Relaxed structures: GeSi3O8

Biaxial strain was applied to GeSi3O8 in the (11-20) plane. Positive strain is tensile. The atoms and the rest of the lattice relaxed, so that the only stress is the imposed one.

GeSi3O8 (P3), -2% biaxial strain in the (11-20) plane, relaxed in PBEsol (Quantum ESPRESSO):
12
Lattice="0.002 -4.3013 2.5552 0.002 4.2995 2.5523 -8.5804 0 -0.0068" pbc="T T T"
O -8.558 -1.553 1.037
O -4.311 -0.001 2.031
O -6.421 -1.454 2.549
Si -4.824 -1.448 2.533
Si -3.795 1.446 2.531
Si -8.017 -1.448 2.567
Ge -0.495 1.446 2.569
O -2.201 1.464 2.55
O -8.542 -0.063 3.233
O -8.531 -2.695 3.474
O -4.305 -1.733 4.039
O -4.327 1.725 4.036
